Relaxed structures: WMoS2Te2

One point defect at a time was put into WMoS2Te2: S vacancy (next to 3 Mo); W-on-S antisite (next to 3 Mo); Mo vacancy. The perfect cell has 24 atoms. Its lattice was held, and the atoms relaxed.

WMoS2Te2 (P3m1), relaxed in rev-vdW-DF2 (VASP):
{"group": "P3m1", "cell": {"a": 3.349, "c": 13.097}, "sites": [["Mo", "1a", 0, 0, 0.2384], ["S", "1a", 0, 0, 0.6257], ["S", "1b", "1/3", "2/3", 0.1258], ["Te", "1a", 0, 0, 0.8861], ["Te", "1b", "1/3", "2/3", 0.3848], ["W", "1b", "1/3", "2/3", 0.7391]]}

A neutral S vacancy (next to 3 Mo) in WMoS2Te2 (P3m1), 24-atom cell, relaxed in rev-vdW-DF2 (VASP):
{"group": "P3m1", "cell": {"a": 6.698, "c": 13.097}, "sites": [["Mo", "1c", "2/3", "1/3", 0.7627], ["Mo", "3d", 0.1654, 0.3307, 0.7622], ["S", "1c", "2/3", "1/3", 0.373], ["S", "3d", 0.1668, 0.3336, 0.3733], ["S", "3d", 0.5007, 0.0014, 0.8735], ["Te", "1a", 0, 0, 0.6187], ["Te", "1c", "2/3", "1/3", 0.1127], ["Te", "3d", 0.0035, 0.5018, 0.6168], ["Te", "3d", 0.1663, 0.3327, 0.1129], ["W", "1a", 0, 0, 0.2602], ["W", "3d", 0.5, 0.0001, 0.2597]]}

A neutral W-on-S antisite (next to 3 Mo) in WMoS2Te2 (P3m1), 24-atom cell, relaxed in rev-vdW-DF2 (VASP):
{"group": "P3m1", "cell": {"a": 6.698, "c": 13.097}, "sites": [["Mo", "1c", "2/3", "1/3", 0.7668], ["Mo", "3d", 0.1616, 0.3232, 0.7707], ["S", "1c", "2/3", "1/3", 0.3693], ["S", "3d", 0.1674, 0.3347, 0.3685], ["S", "3d", 0.5001, 0.0001, 0.879], ["Te", "1a", 0, 0, 0.6149], ["Te", "1c", "2/3", "1/3", 0.1063], ["Te", "3d", 0.1656, 0.3313, 0.1083], ["Te", "3d", 0.5013, 0.0027, 0.6167], ["W", "1a", 0, 0, 0.2566], ["W", "1a", 0, 0, 0.8928], ["W", "3d", 0.5015, 0.003, 0.2546]]}

A neutral Mo vacancy in WMoS2Te2 (P3m1), 24-atom cell, relaxed in rev-vdW-DF2 (VASP):
{"group": "P3m1", "cell": {"a": 6.698, "c": 13.097}, "sites": [["Mo", "3d", 0.1717, 0.3433, 0.7719], ["S", "1a", 0, 0, 0.8784], ["S", "1c", "2/3", "1/3", 0.3718], ["S", "3d", 0.1661, 0.3321, 0.3716], ["S", "3d", 0.5072, 0.0145, 0.869], ["Te", "1a", 0, 0, 0.6271], ["Te", "1c", "2/3", "1/3", 0.1119], ["Te", "3d", 0.0025, 0.5012, 0.6148], ["Te", "3d", 0.1671, 0.3343, 0.1111], ["W", "1a", 0, 0, 0.2576], ["W", "3d", 0.0003, 0.5001, 0.2586]]}
